Relaxed structures: ScZr5Zn4

In ScZr5Zn4, one Zn atom in 16 (site 1 of 2) was replaced by Ga or Hg. All runs used one cell of 40 atoms, in which the atoms and the lattice relaxed.

ScZr5Zn4 (P4/mmm), relaxed in r2SCAN+D3(BJ):
{"group": "P4/mmm", "cell": {"a": 3.282, "c": 17.756}, "sites": [["Sc", "1a", 0, 0, 0], ["Zn", "2g", 0, 0, 0.217], ["Zn", "2g", 0, 0, 0.4062], ["Zr", "1d", 0.5, 0.5, 0.5], ["Zr", "2h", 0.5, 0.5, 0.1215], ["Zr", "2h", 0.5, 0.5, 0.312]]}

Ga substituting for Zn (site 1 of 2) in ScZr5Zn4 (P4/mmm), 1 in 16, relaxed in r2SCAN:
{"group": "I4mm", "cell": {"a": 6.614, "c": 35.672}, "sites": [["Ga", "2a", 0, 0, 0.1082], ["Sc", "2a", 0, 0, 0.0003], ["Sc", "2a", 0, 0, 0.5], ["Sc", "4b", 0, 0.5, 0], ["Zn", "2a", 0, 0, 0.2042], ["Zn", "2a", 0, 0, 0.2968], ["Zn", "2a", 0, 0, 0.3914], ["Zn", "2a", 0, 0, 0.6087], ["Zn", "2a", 0, 0, 0.7033], ["Zn", "2a", 0, 0, 0.7971], ["Zn", "2a", 0, 0, 0.8912], ["Zn", "4b", 0, 0.5, 0.1084], ["Zn", "4b", 0, 0.5, 0.2033], ["Zn", "4b", 0, 0.5, 0.297], ["Zn", "4b", 0, 0.5, 0.3912], ["Zr", "8c", 0.248, 0.248, 0.5606], ["Zr", "8c", 0.2495, 0.2495, 0.7501], ["Zr", "8c", 0.2497, 0.2497, 0.6563], ["Zr", "8c", 0.2497, 0.2497, 0.9388], ["Zr", "8c", 0.2498, 0.2498, 0.3439]]}

Ga substituting for Zn (site 1 of 2) in ScZr5Zn4 (P4/mmm), 1 in 16, relaxed in PBEsol (doubtful: it relaxed to a cell whose proportions differ from the given one's by over 8%):
{"group": "I4mm", "cell": {"a": 6.276, "c": 38.235}, "sites": [["Ga", "2a", 0, 0, 0.1075], ["Sc", "2a", 0, 0, 0.4997], ["Sc", "2a", 0, 0, 0.9995], ["Sc", "4b", 0, 0.5, 0.4999], ["Zn", "2a", 0, 0, 0.2031], ["Zn", "2a", 0, 0, 0.2976], ["Zn", "2a", 0, 0, 0.3924], ["Zn", "2a", 0, 0, 0.6075], ["Zn", "2a", 0, 0, 0.7027], ["Zn", "2a", 0, 0, 0.7975], ["Zn", "2a", 0, 0, 0.8924], ["Zn", "4b", 0, 0.5, 0.1075], ["Zn", "4b", 0, 0.5, 0.2028], ["Zn", "4b", 0, 0.5, 0.2976], ["Zn", "4b", 0, 0.5, 0.3924], ["Zr", "8c", 0.249, 0.249, 0.5591], ["Zr", "8c", 0.2498, 0.2498, 0.7501], ["Zr", "8c", 0.2498, 0.2498, 0.6553], ["Zr", "8c", 0.25, 0.25, 0.4405], ["Zr", "8c", 0.25, 0.25, 0.3449]]}

Ga substituting for Zn (site 1 of 2) in ScZr5Zn4 (P4/mmm), 1 in 16, relaxed in r2SCAN+D3(BJ):
{"group": "I4mm", "cell": {"a": 6.577, "c": 35.393}, "sites": [["Ga", "2a", 0, 0, 0.1079], ["Sc", "2a", 0, 0, 0.0004], ["Sc", "2a", 0, 0, 0.4998], ["Sc", "4b", 0, 0.5, 0], ["Zn", "2a", 0, 0, 0.2042], ["Zn", "2a", 0, 0, 0.2968], ["Zn", "2a", 0, 0, 0.3917], ["Zn", "2a", 0, 0, 0.6086], ["Zn", "2a", 0, 0, 0.7031], ["Zn", "2a", 0, 0, 0.7973], ["Zn", "2a", 0, 0, 0.8913], ["Zn", "4b", 0, 0.5, 0.1082], ["Zn", "4b", 0, 0.5, 0.2032], ["Zn", "4b", 0, 0.5, 0.297], ["Zn", "4b", 0, 0.5, 0.3915], ["Zr", "8c", 0.2478, 0.2478, 0.5603], ["Zr", "8c", 0.2493, 0.2493, 0.7501], ["Zr", "8c", 0.2496, 0.2496, 0.9391], ["Zr", "8c", 0.2496, 0.2496, 0.344], ["Zr", "8c", 0.2498, 0.2498, 0.6562]]}

Hg substituting for Zn (site 1 of 2) in ScZr5Zn4 (P4/mmm), 1 in 16, relaxed in r2SCAN:
{"group": "I4mm", "cell": {"a": 6.611, "c": 36.002}, "sites": [["Hg", "2a", 0, 0, 0.1084], ["Sc", "2a", 0, 0, 0.4985], ["Sc", "2a", 0, 0, 0.999], ["Sc", "4b", 0, 0.5, 0.4991], ["Zn", "2a", 0, 0, 0.2036], ["Zn", "2a", 0, 0, 0.2974], ["Zn", "2a", 0, 0, 0.391], ["Zn", "2a", 0, 0, 0.6088], ["Zn", "2a", 0, 0, 0.7054], ["Zn", "2a", 0, 0, 0.7971], ["Zn", "2a", 0, 0, 0.8908], ["Zn", "4b", 0, 0.5, 0.1085], ["Zn", "4b", 0, 0.5, 0.2043], ["Zn", "4b", 0, 0.5, 0.2973], ["Zn", "4b", 0, 0.5, 0.3909], ["Zr", "8c", 0.2441, 0.2441, 0.5594], ["Zr", "8c", 0.2459, 0.2459, 0.6577], ["Zr", "8c", 0.2493, 0.2493, 0.2509], ["Zr", "8c", 0.2494, 0.2494, 0.9381], ["Zr", "8c", 0.25, 0.25, 0.8439]]}

Hg substituting for Zn (site 1 of 2) in ScZr5Zn4 (P4/mmm), 1 in 16, relaxed in PBEsol (doubtful: it relaxed to a cell whose proportions differ from the given one's by over 8%):
{"group": "I4mm", "cell": {"a": 6.275, "c": 38.518}, "sites": [["Hg", "2a", 0, 0, 0.1069], ["Sc", "2a", 0, 0, 0.4982], ["Sc", "2a", 0, 0, 0.9992], ["Sc", "4b", 0, 0.5, 0.4989], ["Zn", "2a", 0, 0, 0.2032], ["Zn", "2a", 0, 0, 0.2981], ["Zn", "2a", 0, 0, 0.3923], ["Zn", "2a", 0, 0, 0.6075], ["Zn", "2a", 0, 0, 0.7043], ["Zn", "2a", 0, 0, 0.7979], ["Zn", "2a", 0, 0, 0.8921], ["Zn", "4b", 0, 0.5, 0.1073], ["Zn", "4b", 0, 0.5, 0.2037], ["Zn", "4b", 0, 0.5, 0.298], ["Zn", "4b", 0, 0.5, 0.3922], ["Zr", "8c", 0.2442, 0.2442, 0.5575], ["Zr", "8c", 0.2466, 0.2466, 0.6567], ["Zr", "8c", 0.2493, 0.2493, 0.94], ["Zr", "8c", 0.2494, 0.2494, 0.251], ["Zr", "8c", 0.25, 0.25, 0.345]]}

Hg substituting for Zn (site 1 of 2) in ScZr5Zn4 (P4/mmm), 1 in 16, relaxed in r2SCAN+D3(BJ):
{"group": "I4mm", "cell": {"a": 6.575, "c": 35.711}, "sites": [["Hg", "2a", 0, 0, 0.108], ["Sc", "2a", 0, 0, 0.4983], ["Sc", "2a", 0, 0, 0.9991], ["Sc", "4b", 0, 0.5, 0.4991], ["Zn", "2a", 0, 0, 0.2035], ["Zn", "2a", 0, 0, 0.2975], ["Zn", "2a", 0, 0, 0.3913], ["Zn", "2a", 0, 0, 0.6086], ["Zn", "2a", 0, 0, 0.7053], ["Zn", "2a", 0, 0, 0.7972], ["Zn", "2a", 0, 0, 0.891], ["Zn", "4b", 0, 0.5, 0.1083], ["Zn", "4b", 0, 0.5, 0.2042], ["Zn", "4b", 0, 0.5, 0.2974], ["Zn", "4b", 0, 0.5, 0.3911], ["Zr", "8c", 0.244, 0.244, 0.559], ["Zr", "8c", 0.2459, 0.2459, 0.6575], ["Zr", "8c", 0.2493, 0.2493, 0.2509], ["Zr", "8c", 0.2494, 0.2494, 0.9385], ["Zr", "8c", 0.25, 0.25, 0.8441]]}
